Relaxed structures: Na3CoO3

In Na3CoO3, one Co atom in 4 was replaced by Zn or Sn. All runs used one cell of 28 atoms, in which the atoms and the lattice relaxed.

Zn substituting for Co in Na3CoO3 (I-43m), 1 in 4, spin-polarized, relaxed in PBE (VASP):
{"group": "R3m", "cell": {"a": 13.632, "c": 8.348}, "sites": [["Co", "9b", 0.0865, 0.5432, 0.5406], ["Na", "9b", 0.0094, 0.5047, 0.2255], ["Na", "9b", 0.1774, 0.0887, 0.5758], ["Na", "18c", 0.0141, 0.2573, 0.2624], ["O", "9b", 0.0188, 0.5094, 0.7279], ["O", "9b", 0.0795, 0.1591, 0.4084], ["O", "18c", 0.0084, 0.2421, 0.7719], ["Zn", "3a", 0, 0, 0.3599]]}

Sn substituting for Co in Na3CoO3 (I-43m), 1 in 4, spin-polarized, relaxed in PBE (VASP):
{"group": "R3m", "cell": {"a": 13.647, "c": 8.259}, "sites": [["Co", "9b", 0.2106, 0.4213, 0.7857], ["Na", "9b", 0.0879, 0.1758, 0.4182], ["Na", "9b", 0.1691, 0.3381, 0.1022], ["Na", "18c", 0.0829, 0.4007, 0.402], ["O", "9b", 0.1533, 0.0766, 0.596], ["O", "9b", 0.1734, 0.3468, 0.598], ["O", "18c", 0.1007, 0.4255, 0.8972], ["Sn", "3a", 0, 0, 0.705]]}
